Computed properties of ZnPb3S2Se2 (Pmm2)

ZnPb3S2Se2 was modelled from MgPb3S2Se2 (Pmm2; itself made from PbS by substitution) by replacing Mg by Zn.

We optimised the atoms and lattice with plane-wave r2SCAN in our DFT code, keeping the symmetry. For comparison we relaxed it with the hybrid HSE06 (our DFT code), PBEsol (our DFT code) and the machine-learned potential PET-OMAD-S.

Computing times, on virtual CPUs of a shared AMD EPYC server
Method | k-points | One run
r2SCAN (our DFT code) | 10×7×5 | 3.1 min on 1 CPU
PBEsol (our DFT code) | 10×7×5 | 1.8 min on 1 CPU
SCAN (VASP) | 10×7×5 | not given
HSE06 (our DFT code) | 10×7×5 | 89 s on 12 CPUs
HISS (our DFT code) | 10×7×5 | 1.7 min on 12 CPUs
PET-OMAD-S | n/a | under 1 s on 1 CPU
One run is the wall time to compute the 8-atom cell from scratch, at fixed geometry with those k-points, plus any analysis of its bands, orbitals and charges, which differs between methods.

A machine-learned potential finds that this structure, once disturbed, distorts and gains at least 38 meV per atom. Spin-orbit coupling is left out of the properties listed below, though the crystal holds Pb. The formation energy's elemental references include the S8 molecule.

The crystal is orthorhombic (Pmm2). Its primitive cell in POSCAR format:
ZnPb3S2Se2
1.0
4.1025 0 0
0 5.9371 0
0 0 8.6653
Zn S Se Pb
1 2 2 3
Direct
0.5 0.5 0.1957
0 0.5 0.0624
0.5 0 0.7556
0 0.5 0.4998
0.5 0 0.2527
0 0 0.0003
0.5 0.5 0.7329
0 0 0.5006

Zn has 2 S at 2.35 and 2 Se at 3.01 Å.

Property | r2SCAN | HSE06 | PBEsol | PET-OMAD-S
Band gap (eV) | 0.44 | 0.59 | 0.00 | n/a
Formation energy (eV/atom) | −0.596 | −0.526 | −0.461 | −0.462
Volume per atom (Å³) | 26.38 | 26.41 | 25.15 | 25.04
Harmonic-mean electron mass (m_e) | n/a | 0.148 | n/a | n/a
Highest TO phonon at Γ (cm⁻¹) | 273 | n/a | 236 | 222

In r2SCAN the valence edge is mainly Se p, Pb s and S p; the conduction edge is mainly Zn s and Pb p. VdW-DF2 in the program VASP disagrees on the volume per atom, giving 29.89 Å³.

At 0 K, r2SCAN finds it unstable, with imaginary vibration at the zone centre (down to 129i cm⁻¹).